Relaxed structures: KSb

In KSb, every K atom was replaced by Na or Cs. Each began in the structure of KSb, and the atoms and the lattice relaxed within its symmetry.

KSb (P21/c), relaxed in r2SCAN (VASP):
{"group": "P2_1/c", "cell": {"a": 7.23, "b": 6.997, "c": 13.483, "beta": 114.97}, "sites": [["K", "4e", 0.2198, 0.5997, 0.3306], ["K", "4e", 0.2423, 0.1675, 0.5332], ["Sb", "4e", 0.3209, 0.6678, 0.623], ["Sb", "4e", 0.3215, 0.0991, 0.2862]]}

CsSb (P21/c), relaxed in r2SCAN (VASP):
{"group": "P2_1/c", "cell": {"a": 7.746, "b": 7.418, "c": 14.523, "beta": 113.06}, "sites": [["Cs", "4e", 0.2082, 0.5944, 0.3346], ["Cs", "4e", 0.2464, 0.1727, 0.5294], ["Sb", "4e", 0.3381, 0.0915, 0.2819], ["Sb", "4e", 0.3432, 0.6732, 0.6366]]}

CsSb (P21/c), relaxed in PBEsol (VASP):
{"group": "P2_1/c", "cell": {"a": 7.603, "b": 7.331, "c": 14.213, "beta": 112.99}, "sites": [["Cs", "4e", 0.2095, 0.5936, 0.3334], ["Cs", "4e", 0.2472, 0.1736, 0.5305], ["Sb", "4e", 0.3356, 0.0902, 0.2827], ["Sb", "4e", 0.3407, 0.674, 0.6339]]}
